Relaxed structures: MgTiO3

The amount of Cu in MgTiO3 was varied, by putting it in place of one Ti atom in cells of 70, 40 and 20 atoms. In each cell the atoms and the lattice relaxed.

Cu substituting for Ti in MgTiO3 (R-3), 7.14% Cu, spin-polarized, relaxed in r2SCAN:
{"group": "R3", "cell": {"a": 13.359, "c": 13.867}, "sites": [["Cu", "3a", 0, 0, 0.6548], ["Mg", "3a", 0, 0, 0.1454], ["Mg", "3a", 0, 0, 0.8547], ["Mg", "9b", 0.0468, 0.236, 0.5221], ["Mg", "9b", 0.049, 0.2402, 0.8121], ["Mg", "9b", 0.1418, 0.7135, 0.8548], ["Mg", "9b", 0.144, 0.7138, 0.1444], ["O", "9b", 0.0044, 0.6834, 0.5864], ["O", "9b", 0.014, 0.3437, 0.0799], ["O", "9b", 0.034, 0.8932, 0.5888], ["O", "9b", 0.0365, 0.5749, 0.4141], ["O", "9b", 0.0431, 0.5567, 0.079], ["O", "9b", 0.0507, 0.9182, 0.253], ["O", "9b", 0.0575, 0.9007, 0.9197], ["O", "9b", 0.0609, 0.582, 0.7465], ["O", "9b", 0.1297, 0.3706, 0.9204], ["O", "9b", 0.131, 0.0482, 0.7466], ["O", "9b", 0.1393, 0.0333, 0.4132], ["O", "9b", 0.146, 0.3953, 0.5855], ["O", "9b", 0.153, 0.3771, 0.2524], ["O", "9b", 0.1569, 0.058, 0.0793], ["Ti", "3a", 0, 0, 0.3564], ["Ti", "9b", 0.0489, 0.2387, 0.3108], ["Ti", "9b", 0.049, 0.2395, 0.0224], ["Ti", "9b", 0.1431, 0.7119, 0.3538], ["Ti", "9b", 0.1447, 0.7156, 0.6443]]}

Cu substituting for Ti in MgTiO3 (R-3), 7.14% Cu, spin-polarized, relaxed in PBEsol:
{"group": "R3", "cell": {"a": 13.352, "c": 13.847}, "sites": [["Cu", "3a", 0, 0, 0.6549], ["Mg", "3a", 0, 0, 0.1449], ["Mg", "3a", 0, 0, 0.855], ["Mg", "9b", 0.0468, 0.236, 0.5226], ["Mg", "9b", 0.0491, 0.2403, 0.8115], ["Mg", "9b", 0.1417, 0.7134, 0.8554], ["Mg", "9b", 0.1441, 0.7138, 0.144], ["O", "9b", 0.0049, 0.6841, 0.5864], ["O", "9b", 0.0145, 0.3439, 0.0797], ["O", "9b", 0.0336, 0.8926, 0.5889], ["O", "9b", 0.036, 0.5751, 0.4142], ["O", "9b", 0.0429, 0.5563, 0.079], ["O", "9b", 0.0509, 0.9187, 0.2531], ["O", "9b", 0.0577, 0.9003, 0.9199], ["O", "9b", 0.0613, 0.5822, 0.7464], ["O", "9b", 0.1294, 0.3705, 0.9205], ["O", "9b", 0.1311, 0.0486, 0.7466], ["O", "9b", 0.1389, 0.0327, 0.4131], ["O", "9b", 0.1462, 0.3959, 0.5855], ["O", "9b", 0.1531, 0.3766, 0.2525], ["O", "9b", 0.1573, 0.0582, 0.0792], ["Ti", "3a", 0, 0, 0.356], ["Ti", "9b", 0.0488, 0.2387, 0.311], ["Ti", "9b", 0.0491, 0.2395, 0.0221], ["Ti", "9b", 0.1428, 0.7118, 0.3536], ["Ti", "9b", 0.1448, 0.7157, 0.6446]]}

Cu substituting for Ti in MgTiO3 (R-3), 12.5% Cu, spin-polarized, relaxed in r2SCAN:
{"group": "R3", "cell": {"a": 10.091, "c": 13.857}, "sites": [["Cu", "3a", 0, 0, 0.6549], ["Mg", "3a", 0, 0, 0.144], ["Mg", "3a", 0, 0, 0.8548], ["Mg", "9b", 0.0036, 0.5014, 0.145], ["Mg", "9b", 0.1671, 0.8321, 0.1889], ["O", "9b", 0.0068, 0.8516, 0.7466], ["O", "9b", 0.0074, 0.8213, 0.0783], ["O", "9b", 0.0095, 0.3228, 0.0814], ["O", "9b", 0.0191, 0.1771, 0.5888], ["O", "9b", 0.0197, 0.6747, 0.5842], ["O", "9b", 0.1549, 0.4783, 0.5865], ["O", "9b", 0.1575, 0.01, 0.2532], ["O", "9b", 0.1761, 0.1564, 0.4124], ["Ti", "3a", 0, 0, 0.3548], ["Ti", "9b", 0.0025, 0.4975, 0.3541], ["Ti", "9b", 0.1648, 0.8308, 0.9776]]}

Cu substituting for Ti in MgTiO3 (R-3), 12.5% Cu, spin-polarized, relaxed in PBEsol:
{"group": "R3", "cell": {"a": 10.088, "c": 13.838}, "sites": [["Cu", "3a", 0, 0, 0.655], ["Mg", "3a", 0, 0, 0.1435], ["Mg", "3a", 0, 0, 0.8552], ["Mg", "9b", 0.0038, 0.5014, 0.1445], ["Mg", "9b", 0.167, 0.832, 0.1895], ["O", "9b", 0.0073, 0.8518, 0.7464], ["O", "9b", 0.0075, 0.8209, 0.0782], ["O", "9b", 0.0097, 0.322, 0.0815], ["O", "9b", 0.0198, 0.1777, 0.5889], ["O", "9b", 0.0204, 0.6745, 0.5842], ["O", "9b", 0.1543, 0.4776, 0.5867], ["O", "9b", 0.1574, 0.0105, 0.2534], ["O", "9b", 0.1761, 0.1558, 0.4123], ["Ti", "3a", 0, 0, 0.3545], ["Ti", "9b", 0.0021, 0.4971, 0.3539], ["Ti", "9b", 0.1649, 0.8307, 0.9779]]}

Cu substituting for Ti in MgTiO3 (R-3), 25% Cu, spin-polarized, relaxed in r2SCAN:
20
Lattice="-5.0342 0 0 -2.5171 -4.3597 0 2.5171 -1.4532 9.24" pbc="T T T"
Ti -2.517 -1.453 0.217
O -5.725 -4.269 1.107
O -3.509 -2.823 1.107
O -0.834 -1.627 1.107
Mg -2.517 -4.36 2.005
Mg -5.034 -2.906 2.598
O -4.051 -4.452 3.497
O -1.83 -2.985 3.497
O -4.187 -1.282 3.497
Ti -2.517 -1.453 4.303
Ti -2.517 -4.36 4.936
O -0.841 -4.528 5.72
O -3.209 -2.824 5.72
O -0.984 -1.367 5.72
Mg 0 -2.906 6.597
Mg -2.517 -1.453 7.263
O -4.191 -4.169 8.143
O -1.515 -3.006 8.143
O 0.672 -1.545 8.143
Cu -2.517 -4.36 9.081

Cu substituting for Ti in MgTiO3 (R-3), 25% Cu, spin-polarized, relaxed in PBEsol:
20
Lattice="-5.033 0 0 -2.5165 -4.3587 0 2.5165 -1.4529 9.2352" pbc="T T T"
Ti -2.516 -1.453 0.22
O -5.717 -4.27 1.109
O -3.51 -2.816 1.109
O -0.839 -1.631 1.109
Mg -2.516 -4.359 1.998
Mg -5.033 -2.906 2.603
O -4.047 -4.456 3.496
O -1.836 -2.985 3.496
O -4.183 -1.276 3.496
Ti -2.516 -1.453 4.305
Ti -2.516 -4.359 4.927
O -0.845 -4.533 5.714
O -3.201 -2.824 5.714
O -0.987 -1.361 5.714
Mg 0 -2.906 6.586
Mg -2.516 -1.453 7.264
O -4.191 -4.16 8.139
O -1.507 -3.008 8.139
O 0.665 -1.55 8.139
Cu -2.516 -4.359 9.076
